Relaxed structures: K2LiGaF6

In K2LiGaF6, every K atom was replaced by Na, Rb, Cs or Tl. Each began in the structure of K2LiGaF6, and the atoms and the lattice relaxed within its symmetry.

K2LiGaF6 (Fm-3m), relaxed in PBEsol (ABINIT):
{"group": "Fm-3m", "cell": {"a": 7.942}, "sites": [["F", "24e", 0, 0, 0.26], ["Ga", "4b", 0, 0, 0.5], ["K", "8c", 0.25, 0.25, 0.25], ["Li", "4a", 0, 0, 0]]}

K2LiGaF6 (Fm-3m), relaxed in LDA (Quantum ESPRESSO):
{"group": "Fm-3m", "cell": {"a": 7.749}, "sites": [["F", "24e", 0, 0, 0.2567], ["Ga", "4b", 0, 0, 0.5], ["K", "8c", 0.25, 0.25, 0.25], ["Li", "4a", 0, 0, 0]]}

Na2LiGaF6 (Fm-3m), unstable to distortion according to a learned potential, relaxed in PBEsol (ABINIT):
{"group": "Fm-3m", "cell": {"a": 7.692}, "sites": [["F", "24e", 0, 0, 0.255], ["Ga", "4b", 0, 0, 0.5], ["Li", "4a", 0, 0, 0], ["Na", "8c", 0.25, 0.25, 0.25]]}

Na2LiGaF6 (Fm-3m), unstable to distortion according to a learned potential, relaxed in LDA (Quantum ESPRESSO):
{"group": "Fm-3m", "cell": {"a": 7.529}, "sites": [["F", "24e", 0, 0, 0.2524], ["Ga", "4b", 0, 0, 0.5], ["Li", "4a", 0, 0, 0], ["Na", "8c", 0.25, 0.25, 0.25]]}

Na2LiGaF6 (Fm-3m), unstable to distortion according to a learned potential, relaxed in HSE06 (VASP):
{"group": "Fm-3m", "cell": {"a": 7.713}, "sites": [["F", "24e", 0, 0, 0.2557], ["Ga", "4b", 0, 0, 0.5], ["Li", "4a", 0, 0, 0], ["Na", "8c", 0.25, 0.25, 0.25]]}

Rb2LiGaF6 (Fm-3m), relaxed in PBEsol (ABINIT):
{"group": "Fm-3m", "cell": {"a": 8.15}, "sites": [["F", "24e", 0, 0, 0.2645], ["Ga", "4b", 0, 0, 0.5], ["Li", "4a", 0, 0, 0], ["Rb", "8c", 0.25, 0.25, 0.25]]}

Rb2LiGaF6 (Fm-3m), relaxed in LDA (Quantum ESPRESSO):
{"group": "Fm-3m", "cell": {"a": 7.958}, "sites": [["F", "24e", 0, 0, 0.2612], ["Ga", "4b", 0, 0, 0.5], ["Li", "4a", 0, 0, 0], ["Rb", "8c", 0.25, 0.25, 0.25]]}

Cs2LiGaF6 (Fm-3m), unstable to distortion according to a learned potential, relaxed in PBEsol (ABINIT):
{"group": "Fm-3m", "cell": {"a": 8.489}, "sites": [["Cs", "8c", 0.25, 0.25, 0.25], ["F", "24e", 0, 0, 0.2724], ["Ga", "4b", 0, 0, 0.5], ["Li", "4a", 0, 0, 0]]}

Cs2LiGaF6 (Fm-3m), unstable to distortion according to a learned potential, relaxed in LDA (Quantum ESPRESSO):
{"group": "Fm-3m", "cell": {"a": 8.297}, "sites": [["Cs", "8c", 0.25, 0.25, 0.25], ["F", "24e", 0, 0, 0.2693], ["Ga", "4b", 0, 0, 0.5], ["Li", "4a", 0, 0, 0]]}

Cs2LiGaF6 (Fm-3m), unstable to distortion according to a learned potential, relaxed in HSE06 (VASP):
{"group": "Fm-3m", "cell": {"a": 8.591}, "sites": [["Cs", "8c", 0.25, 0.25, 0.25], ["F", "24e", 0, 0, 0.275], ["Ga", "4b", 0, 0, 0.5], ["Li", "4a", 0, 0, 0]]}

Tl2LiGaF6 (Fm-3m), unstable to distortion according to a learned potential, relaxed in PBEsol (ABINIT):
{"group": "Fm-3m", "cell": {"a": 8.185}, "sites": [["F", "24e", 0, 0, 0.2651], ["Ga", "4b", 0, 0, 0.5], ["Li", "4a", 0, 0, 0], ["Tl", "8c", 0.25, 0.25, 0.25]]}

Tl2LiGaF6 (Fm-3m), unstable to distortion according to a learned potential, relaxed in LDA (Quantum ESPRESSO):
{"group": "Fm-3m", "cell": {"a": 8.004}, "sites": [["F", "24e", 0, 0, 0.2622], ["Ga", "4b", 0, 0, 0.5], ["Li", "4a", 0, 0, 0], ["Tl", "8c", 0.25, 0.25, 0.25]]}

Tl2LiGaF6 (Fm-3m), unstable to distortion according to a learned potential, relaxed in r2SCAN (VASP):
{"group": "Fm-3m", "cell": {"a": 8.191}, "sites": [["F", "24e", 0, 0, 0.2651], ["Ga", "4b", 0, 0, 0.5], ["Li", "4a", 0, 0, 0], ["Tl", "8c", 0.25, 0.25, 0.25]]}

Tl2LiGaF6 (Fm-3m), unstable to distortion according to a learned potential, relaxed in HSE06 (VASP):
{"group": "Fm-3m", "cell": {"a": 8.305}, "sites": [["F", "24e", 0, 0, 0.2682], ["Ga", "4b", 0, 0, 0.5], ["Li", "4a", 0, 0, 0], ["Tl", "8c", 0.25, 0.25, 0.25]]}

Rb2LiGaF6 (Fm-3m), held on the lattice of K2LiGaF6, relaxed in PBEsol (ABINIT):
{"group": "Fm-3m", "cell": {"a": 7.942}, "sites": [["F", "24e", 0, 0, 0.2602], ["Ga", "4b", 0, 0, 0.5], ["Li", "4a", 0, 0, 0], ["Rb", "8c", 0.25, 0.25, 0.25]]}

Rb2LiGaF6 (Fm-3m), held on the lattice of K2LiGaF6, relaxed in LDA (Quantum ESPRESSO):
{"group": "Fm-3m", "cell": {"a": 7.749}, "sites": [["F", "24e", 0, 0, 0.2569], ["Ga", "4b", 0, 0, 0.5], ["Li", "4a", 0, 0, 0], ["Rb", "8c", 0.25, 0.25, 0.25]]}

Rb2LiGaF6 (Fm-3m), held on the lattice of K2LiGaF6, relaxed in r2SCAN (VASP):
{"group": "Fm-3m", "cell": {"a": 7.918}, "sites": [["F", "24e", 0, 0, 0.2594], ["Ga", "4b", 0, 0, 0.5], ["Li", "4a", 0, 0, 0], ["Rb", "8c", 0.25, 0.25, 0.25]]}

Rb2LiGaF6 (Fm-3m), held on the lattice of K2LiGaF6, relaxed in HSE06 (VASP):
{"group": "Fm-3m", "cell": {"a": 8.009}, "sites": [["F", "24e", 0, 0, 0.2619], ["Ga", "4b", 0, 0, 0.5], ["Li", "4a", 0, 0, 0], ["Rb", "8c", 0.25, 0.25, 0.25]]}
